Relaxed structures: ZrNbO4

In ZrNbO4, every Nb atom was replaced by Si, Ge or Hf. Each began in the structure of ZrNbO4, and the atoms and the lattice relaxed within its symmetry.

ZrHfO4 (P4/mmm), unstable to distortion according to a learned potential, relaxed in PBEsol:
{"group": "P4/mmm", "cell": {"a": 3.574, "c": 5.054}, "sites": [["Hf", "1a", 0, 0, 0], ["O", "4i", 0, 0.5, 0.2489], ["Zr", "1d", 0.5, 0.5, 0.5]]}

ZrGeO4 (P4/mmm), held on the lattice of ZrNbO4, relaxed in PBEsol:
{"group": "P4/mmm", "cell": {"a": 3.552, "c": 4.971}, "sites": [["Ge", "1a", 0, 0, 0], ["O", "4i", 0, 0.5, 0.2407], ["Zr", "1d", 0.5, 0.5, 0.5]]}
